Relaxed structures: In3N2As

In In3N2As, every In atom was replaced by Al or Ga. Each began in the structure of In3N2As, and the atoms and the lattice relaxed within its symmetry.

Al3N2As (Imm2), relaxed in PBEsol (Quantum ESPRESSO):
{"group": "Imm2", "cell": {"a": 3.265, "b": 10.3, "c": 4.797}, "sites": [["Al", "2a", 0, 0, 0.8924], ["Al", "4d", 0, 0.3031, 0.043], ["As", "2b", 0, 0.5, 0.7643], ["N", "4d", 0, 0.1765, 0.7537]]}

Ga3N2As (Imm2), relaxed in PBEsol (Quantum ESPRESSO):
{"group": "Imm2", "cell": {"a": 3.431, "b": 10.38, "c": 4.859}, "sites": [["As", "2b", 0, 0.5, 0.2444], ["Ga", "2a", 0, 0, 0.0766], ["Ga", "4d", 0, 0.3089, 0.9656], ["N", "4d", 0, 0.1735, 0.2489]]}
